Relaxed structures: In5P2As3

Biaxial strain was applied to In5P2As3 in the (110) plane. Positive strain is tensile. Indices refer to the conventional cell of the ordered crystal (I-4m2). On the cubic axes of the simpler crystal in which P and As aren't told apart, (110) is of the type {100}. The atoms and the rest of the lattice relaxed, so that the only stress is the imposed one.

In5P2As3 (I-4m2), relaxed in HSE06 (VASP):
{"group": "I-4m2", "cell": {"a": 4.259, "c": 30.08}, "sites": [["As", "2b", 0, 0, 0.5], ["As", "4e", 0, 0, 0.1027], ["In", "2d", 0, 0.5, 0.75], ["In", "4f", 0, 0.5, 0.154], ["In", "4f", 0, 0.5, 0.5514], ["P", "4e", 0, 0, 0.298]]}

In5P2As3 (I-4m2), relaxed in PBEsol (VASP):
{"group": "I-4m2", "cell": {"a": 4.252, "c": 29.962}, "sites": [["As", "2b", 0, 0, 0.5], ["As", "4e", 0, 0, 0.1029], ["In", "2d", 0, 0.5, 0.75], ["In", "4f", 0, 0.5, 0.1543], ["In", "4f", 0, 0.5, 0.5515], ["P", "4e", 0, 0, 0.2979]]}

In5P2As3 (I-4m2), relaxed in SOGGA11 (VASP):
{"group": "I-4m2", "cell": {"a": 4.299, "c": 30.184}, "sites": [["As", "2b", 0, 0, 0.5], ["As", "4e", 0, 0, 0.1029], ["In", "2d", 0, 0.5, 0.75], ["In", "4f", 0, 0.5, 0.1543], ["In", "4f", 0, 0.5, 0.5515], ["P", "4e", 0, 0, 0.2978]]}

In5P2As3 (I-4m2), -0.8% biaxial strain in the (110) plane, relaxed in HSE06 (VASP):
{"group": "F222", "cell": {"a": 5.975, "b": 6.066, "c": 29.84}, "sites": [["As", "4b", 0, 0, 0.5], ["As", "8g", 0, 0, 0.1027], ["In", "4c", 0.25, 0.25, 0.25], ["In", "8h", 0.25, 0.25, 0.0514], ["In", "8h", 0.25, 0.25, 0.654], ["P", "8g", 0, 0, 0.298]]}

In5P2As3 (I-4m2), -0.8% biaxial strain in the (110) plane, relaxed in PBEsol (VASP):
{"group": "F222", "cell": {"a": 5.965, "b": 6.067, "c": 29.722}, "sites": [["As", "4a", 0, 0, 0], ["As", "8g", 0, 0, 0.3971], ["In", "4d", 0.25, 0.25, 0.75], ["In", "8h", 0.25, 0.25, 0.1543], ["In", "8h", 0.25, 0.25, 0.5515], ["P", "8g", 0, 0, 0.2022]]}

In5P2As3 (I-4m2), -0.8% biaxial strain in the (110) plane, relaxed in r2SCAN (VASP):
{"group": "F222", "cell": {"a": 5.983, "b": 6.083, "c": 29.848}, "sites": [["As", "4b", 0, 0, 0.5], ["As", "8g", 0, 0, 0.1028], ["In", "4c", 0.25, 0.25, 0.25], ["In", "8h", 0.25, 0.25, 0.0514], ["In", "8h", 0.25, 0.25, 0.6541], ["P", "8g", 0, 0, 0.2979]]}

In5P2As3 (I-4m2), -0.8% biaxial strain in the (110) plane, relaxed in SOGGA11 (VASP):
{"group": "F222", "cell": {"a": 6.031, "b": 6.143, "c": 29.945}, "sites": [["As", "4b", 0, 0, 0.5], ["As", "8g", 0, 0, 0.103], ["In", "4c", 0.25, 0.25, 0.25], ["In", "8h", 0.25, 0.25, 0.0515], ["In", "8h", 0.25, 0.25, 0.6544], ["P", "8g", 0, 0, 0.2978]]}

In5P2As3 (I-4m2), +0.8% biaxial strain in the (110) plane, relaxed in HSE06 (VASP):
{"group": "F222", "cell": {"a": 5.966, "b": 6.071, "c": 30.321}, "sites": [["As", "4d", 0.25, 0.25, 0.75], ["As", "8h", 0.25, 0.25, 0.1473], ["In", "4a", 0, 0, 0], ["In", "8g", 0, 0, 0.1986], ["In", "8g", 0, 0, 0.4039], ["P", "8h", 0.25, 0.25, 0.548]]}

In5P2As3 (I-4m2), +0.8% biaxial strain in the (110) plane, relaxed in PBEsol (VASP):
{"group": "F222", "cell": {"a": 5.958, "b": 6.061, "c": 30.201}, "sites": [["As", "4c", 0.25, 0.25, 0.25], ["As", "8h", 0.25, 0.25, 0.6472], ["In", "4b", 0, 0, 0.5], ["In", "8g", 0, 0, 0.0958], ["In", "8g", 0, 0, 0.3015], ["P", "8h", 0.25, 0.25, 0.0479]]}

In5P2As3 (I-4m2), +0.8% biaxial strain in the (110) plane, relaxed in r2SCAN (VASP):
{"group": "F222", "cell": {"a": 5.979, "b": 6.08, "c": 30.33}, "sites": [["As", "4d", 0.25, 0.25, 0.75], ["As", "8h", 0.25, 0.25, 0.1473], ["In", "4a", 0, 0, 0], ["In", "8g", 0, 0, 0.1986], ["In", "8g", 0, 0, 0.404], ["P", "8h", 0.25, 0.25, 0.548]]}

In5P2As3 (I-4m2), +0.8% biaxial strain in the (110) plane, relaxed in SOGGA11 (VASP):
{"group": "F222", "cell": {"a": 6.014, "b": 6.128, "c": 30.428}, "sites": [["As", "4b", 0, 0, 0.5], ["As", "8g", 0, 0, 0.1028], ["In", "4d", 0.25, 0.25, 0.75], ["In", "8h", 0.25, 0.25, 0.1542], ["In", "8h", 0.25, 0.25, 0.5515], ["P", "8g", 0, 0, 0.2979]]}

In5P2As3 (I-4m2), +1.6% biaxial strain in the (110) plane, relaxed in HSE06 (VASP):
{"group": "F222", "cell": {"a": 5.915, "b": 6.12, "c": 30.561}, "sites": [["As", "4b", 0, 0, 0.5], ["As", "8g", 0, 0, 0.1026], ["In", "4d", 0.25, 0.25, 0.75], ["In", "8h", 0.25, 0.25, 0.1539], ["In", "8h", 0.25, 0.25, 0.5514], ["P", "8g", 0, 0, 0.298]]}

In5P2As3 (I-4m2), +1.6% biaxial strain in the (110) plane, relaxed in PBEsol (VASP):
{"group": "F222", "cell": {"a": 5.904, "b": 6.109, "c": 30.441}, "sites": [["As", "4d", 0.25, 0.25, 0.75], ["As", "8h", 0.25, 0.25, 0.1472], ["In", "4a", 0, 0, 0], ["In", "8g", 0, 0, 0.1986], ["In", "8g", 0, 0, 0.4042], ["P", "8h", 0.25, 0.25, 0.5479]]}

In5P2As3 (I-4m2), +1.6% biaxial strain in the (110) plane, relaxed in r2SCAN (VASP):
{"group": "F222", "cell": {"a": 5.925, "b": 6.128, "c": 30.57}, "sites": [["As", "4c", 0.25, 0.25, 0.25], ["As", "8h", 0.25, 0.25, 0.6473], ["In", "4b", 0, 0, 0.5], ["In", "8g", 0, 0, 0.096], ["In", "8g", 0, 0, 0.3014], ["P", "8h", 0.25, 0.25, 0.048]]}

In5P2As3 (I-4m2), +1.6% biaxial strain in the (110) plane, relaxed in SOGGA11 (VASP):
{"group": "F222", "cell": {"a": 5.947, "b": 6.177, "c": 30.669}, "sites": [["As", "4d", 0.25, 0.25, 0.75], ["As", "8h", 0.25, 0.25, 0.1472], ["In", "4a", 0, 0, 0], ["In", "8g", 0, 0, 0.1986], ["In", "8g", 0, 0, 0.4042], ["P", "8h", 0.25, 0.25, 0.5479]]}

In5P2As3 (I-4m2), +1.6% biaxial strain in the (110) plane, other dimensions held, relaxed in HSE06 (VASP):
{"group": "F222", "cell": {"a": 6.023, "b": 6.12, "c": 30.561}, "sites": [["As", "4b", 0, 0, 0.5], ["As", "8g", 0, 0, 0.1027], ["In", "4d", 0.25, 0.25, 0.75], ["In", "8h", 0.25, 0.25, 0.154], ["In", "8h", 0.25, 0.25, 0.5514], ["P", "8g", 0, 0, 0.298]]}

In5P2As3 (I-4m2), +1.6% biaxial strain in the (110) plane, other dimensions held, relaxed in PBEsol (VASP):
{"group": "F222", "cell": {"a": 6.013, "b": 6.109, "c": 30.441}, "sites": [["As", "4d", 0.25, 0.25, 0.75], ["As", "8h", 0.25, 0.25, 0.1472], ["In", "4a", 0, 0, 0], ["In", "8g", 0, 0, 0.1985], ["In", "8g", 0, 0, 0.4042], ["P", "8h", 0.25, 0.25, 0.5479]]}

In5P2As3 (I-4m2), +1.6% biaxial strain in the (110) plane, other dimensions held, relaxed in r2SCAN (VASP):
{"group": "F222", "cell": {"a": 6.031, "b": 6.128, "c": 30.57}, "sites": [["As", "4b", 0, 0, 0.5], ["As", "8g", 0, 0, 0.1027], ["In", "4d", 0.25, 0.25, 0.75], ["In", "8h", 0.25, 0.25, 0.154], ["In", "8h", 0.25, 0.25, 0.5514], ["P", "8g", 0, 0, 0.298]]}

In5P2As3 (I-4m2), +1.6% biaxial strain in the (110) plane, other dimensions held, relaxed in SOGGA11 (VASP):
{"group": "F222", "cell": {"a": 6.079, "b": 6.177, "c": 30.669}, "sites": [["As", "4b", 0, 0, 0.5], ["As", "8g", 0, 0, 0.1028], ["In", "4d", 0.25, 0.25, 0.75], ["In", "8h", 0.25, 0.25, 0.1542], ["In", "8h", 0.25, 0.25, 0.5515], ["P", "8g", 0, 0, 0.2979]]}
